Crystal record: VCr7N8 (P3m1)

VCr7N8 was derived from VMo7N8 (P3m1; itself made from MoN by substitution) by replacing Mo by Cr.

Method
We optimised the atoms and lattice with plane-wave PBEsol in VASP, keeping the symmetry.

Computing times, on virtual CPUs of a shared server
Method | k-points | One run
PBEsol (VASP) | 7×7×6 | 2.6 min on 4 CPUs
One run is the wall time to compute the 16-atom cell from scratch, at fixed geometry with those k-points, plus any analysis of its bands, orbitals and charges, which differs between methods.

The density of states is a broadened average over interpolated bands, and can be 20% or more from the value at the Fermi level itself. The properties listed below are for a state with no moment on Cr.

Structure
Trigonal, P3m1 (No. 156), with a = 5.360 Å, c = 5.101 Å
N 3d (0.3344, 0.1672, 0.745), 3d (0.1674, 0.3348, 0.243), 1c (2/3, 1/3, 0.232), 1b (1/3, 2/3, 0.732)
V 1a (0, 0, 0.487)
Cr 3d (0.5076, 0.0152, 0.492), 3d (0.0162, 0.5081, 0.992), 1a (0, 0, 0.987)

Properties
Property | PBEsol
Formation energy (eV/atom) | −0.819
Volume per atom (Å³) | 7.93
Density of states within 0.4 eV of E_F (states/eV per atom) | 0.64

It has no band gap in PBEsol, and the states at the Fermi level are mainly Cr d.

Stability
The machine-learned potential SevenNet-0 relaxes the crystal into a higher symmetry, or very nearly so.